Relaxed structures: KY2CuS4

Biaxial strain was applied to KY2CuS4 in the (001) plane. Positive strain is tensile. The atoms and the rest of the lattice relaxed, so that the only stress is the imposed one.

KY2CuS4 (Cmcm), -1% biaxial strain in the (001) plane, relaxed in PBEsol:
{"group": "Cmcm", "cell": {"a": 3.861, "b": 13.189, "c": 13.603}, "sites": [["Cu", "4c", 0, 0.1646, 0.25], ["K", "4c", 0, 0.1085, 0.75], ["S", "4a", 0, 0, 0], ["S", "4c", 0, 0.4312, 0.75], ["S", "8f", 0, 0.2661, 0.1124], ["Y", "8f", 0, 0.3653, 0.5636]]}

KY2CuS4 (Cmcm), -0.5% biaxial strain in the (001) plane, relaxed in PBEsol:
{"group": "Cmcm", "cell": {"a": 3.88, "b": 13.255, "c": 13.558}, "sites": [["Cu", "4c", 0, 0.1635, 0.25], ["K", "4c", 0, 0.1087, 0.75], ["S", "4a", 0, 0, 0], ["S", "4c", 0, 0.4315, 0.75], ["S", "8f", 0, 0.265, 0.1124], ["Y", "8f", 0, 0.3654, 0.5632]]}

KY2CuS4 (Cmcm), +0.5% biaxial strain in the (001) plane, relaxed in PBEsol:
{"group": "Cmcm", "cell": {"a": 3.919, "b": 13.389, "c": 13.473}, "sites": [["Cu", "4c", 0, 0.1612, 0.25], ["K", "4c", 0, 0.109, 0.75], ["S", "4a", 0, 0, 0], ["S", "4c", 0, 0.4321, 0.75], ["S", "8f", 0, 0.2626, 0.1123], ["Y", "8f", 0, 0.3656, 0.5623]]}

KY2CuS4 (Cmcm), +1% biaxial strain in the (001) plane, relaxed in PBEsol:
{"group": "Cmcm", "cell": {"a": 3.939, "b": 13.455, "c": 13.431}, "sites": [["Cu", "4c", 0, 0.1601, 0.75], ["K", "4c", 0, 0.1092, 0.25], ["S", "4a", 0, 0, 0], ["S", "4c", 0, 0.4323, 0.25], ["S", "8f", 0, 0.2615, 0.6123], ["Y", "8f", 0, 0.3657, 0.0619]]}

KY2CuS4 (Cmcm), +1% biaxial strain in the (001) plane, other dimensions held, relaxed in PBEsol:
{"group": "Cmcm", "cell": {"a": 3.939, "b": 13.455, "c": 13.515}, "sites": [["Cu", "4c", 0, 0.1613, 0.75], ["K", "4c", 0, 0.1089, 0.25], ["S", "4a", 0, 0, 0], ["S", "4c", 0, 0.4312, 0.25], ["S", "8f", 0, 0.2618, 0.6119], ["Y", "8f", 0, 0.3656, 0.0623]]}
